Relaxed structures: Mg2STe

Biaxial strain was applied to Mg2STe in the (0001) plane. Positive strain is tensile. Indices refer to the conventional cell of the ordered crystal (P3m1). The atoms and the rest of the lattice relaxed, so that the only stress is the imposed one.

Mg2STe (P3m1), relaxed in PBEsol:
{"group": "P3m1", "cell": {"a": 4.293, "c": 13.797}, "sites": [["Mg", "1a", 0, 0, 0.2803], ["Mg", "1a", 0, 0, 0.7142], ["Mg", "1c", "2/3", "1/3", 0.4985], ["Mg", "1c", "2/3", "1/3", 0.9972], ["S", "1a", 0, 0, 0.4573], ["S", "1c", "2/3", "1/3", 0.6748], ["Te", "1a", 0, 0, 0.9176], ["Te", "1c", "2/3", "1/3", 0.2]]}

Mg2STe (P3m1), -2% biaxial strain in the (0001) plane, relaxed in PBEsol:
{"group": "P3m1", "cell": {"a": 4.207, "c": 14.081}, "sites": [["Mg", "1a", 0, 0, 0.281], ["Mg", "1a", 0, 0, 0.7181], ["Mg", "1c", "2/3", "1/3", 0.5003], ["Mg", "1c", "2/3", "1/3", 0.9996], ["S", "1a", 0, 0, 0.4544], ["S", "1c", "2/3", "1/3", 0.6732], ["Te", "1a", 0, 0, 0.9162], ["Te", "1c", "2/3", "1/3", 0.1972]]}

Mg2STe (P3m1), -1% biaxial strain in the (0001) plane, relaxed in PBEsol:
{"group": "P3m1", "cell": {"a": 4.25, "c": 13.944}, "sites": [["Mg", "1a", 0, 0, 0.2807], ["Mg", "1a", 0, 0, 0.7163], ["Mg", "1c", "2/3", "1/3", 0.4994], ["Mg", "1c", "2/3", "1/3", 0.9985], ["S", "1a", 0, 0, 0.4558], ["S", "1c", "2/3", "1/3", 0.674], ["Te", "1a", 0, 0, 0.9169], ["Te", "1c", "2/3", "1/3", 0.1985]]}

Mg2STe (P3m1), +1% biaxial strain in the (0001) plane, relaxed in PBEsol:
{"group": "P3m1", "cell": {"a": 4.336, "c": 13.637}, "sites": [["Mg", "1a", 0, 0, 0.2801], ["Mg", "1a", 0, 0, 0.7118], ["Mg", "1c", "2/3", "1/3", 0.4976], ["Mg", "1c", "2/3", "1/3", 0.9958], ["S", "1a", 0, 0, 0.4592], ["S", "1c", "2/3", "1/3", 0.6757], ["Te", "1a", 0, 0, 0.9182], ["Te", "1c", "2/3", "1/3", 0.2017]]}

Mg2STe (P3m1), +2% biaxial strain in the (0001) plane, relaxed in PBEsol:
{"group": "P3m1", "cell": {"a": 4.379, "c": 13.461}, "sites": [["Mg", "1a", 0, 0, 0.2799], ["Mg", "1a", 0, 0, 0.7089], ["Mg", "1c", "2/3", "1/3", 0.4966], ["Mg", "1c", "2/3", "1/3", 0.9941], ["S", "1a", 0, 0, 0.4613], ["S", "1c", "2/3", "1/3", 0.6766], ["Te", "1a", 0, 0, 0.9189], ["Te", "1c", "2/3", "1/3", 0.2036]]}

Mg2STe (P3m1), +2% biaxial strain in the (0001) plane, other dimensions held, relaxed in PBEsol:
{"group": "P3m1", "cell": {"a": 4.379, "c": 13.798}, "sites": [["Mg", "1a", 0, 0, 0.2796], ["Mg", "1a", 0, 0, 0.713], ["Mg", "1c", "2/3", "1/3", 0.4979], ["Mg", "1c", "2/3", "1/3", 0.9959], ["S", "1a", 0, 0, 0.4579], ["S", "1c", "2/3", "1/3", 0.675], ["Te", "1a", 0, 0, 0.919], ["Te", "1c", "2/3", "1/3", 0.2017]]}
